Crystal record: Pt2NiCu5 (P-4m2)

The starting structure is that of PtCu3 (Pm-3m), with 1/6 of the Cu replaced by Ni in one ordered arrangement.

Method
Structure relaxed by r2SCAN in our DFT code. Relaxed separately: PBEsol (our DFT code), the machine-learned potential PET-OMat-S and the hybrid HSE06 (our DFT code).

Computing times, on virtual CPUs of a shared AMD EPYC server
Method | k-points | One run
r2SCAN (our DFT code) | 9×9×3 | 2.7 min on 1 CPU
r2SCAN (VASP) | 9×9×3 | not given
PBEsol (our DFT code) | 9×9×3 | 1.7 min on 1 CPU
r2SCAN (our DFT code, second run) | 9×9×3 | 94 s on 1 CPU
HSE06 (our DFT code) | 9×9×3 | 58 s on 16 CPUs
HSE12s (our DFT code) | 9×9×3 | 77 s on 16 CPUs
PET-OMat-S | n/a | under 1 s on 1 CPU
One run is the wall time to compute the 16-atom cell from scratch, at fixed geometry with those k-points, plus any analysis of its bands, orbitals and charges, which differs between methods.

The properties listed below are for a state with no moment on Ni. HSE06 tends to make a metal's bands too wide and its moments too large, so a GGA is often nearer to measurement. The density of states is a broadened average over interpolated bands, and can be 20% or more from the value at the Fermi level itself.

Structure
data_Pt2NiCu5
_symmetry_space_group_name_H-M 'P-4m2'
_symmetry_Int_Tables_number 115
_cell_length_a 3.681
_cell_length_b 3.681
_cell_length_c 14.599
_cell_angle_alpha 90
_cell_angle_beta 90
_cell_angle_gamma 90
loop_
_atom_site_label
_atom_site_fract_x
_atom_site_fract_y
_atom_site_fract_z
Ni1 0.5 0 0.1236
Cu1 0 0.5 0.124
Cu2 0.5 0.5 0
Cu3 0 0.5 0.3737
Cu4 0.5 0 0.3743
Cu5 0.5 0.5 0.2474
Cu6 0.5 0.5 0.5
Pt1 0 0 0
Pt2 0 0 0.2478
Pt3 0 0 0.5

Properties
Formation energy (eV/atom): r2SCAN gives −0.118, PBEsol gives −0.100, PET-OMat-S gives −0.113, HSE06 gives −0.122
Bulk modulus (GPa): PBEsol gives 206, PET-OMat-S gives 177
Density of states within 0.4 eV of E_F (states/eV per atom): r2SCAN gives 0.67, PBEsol gives 0.76, HSE06 gives 0.37
Shear modulus (GPa): PBEsol gives 72, PET-OMat-S gives 63

Stability
At 0 K, PBEsol finds no imaginary vibration at the zone centre.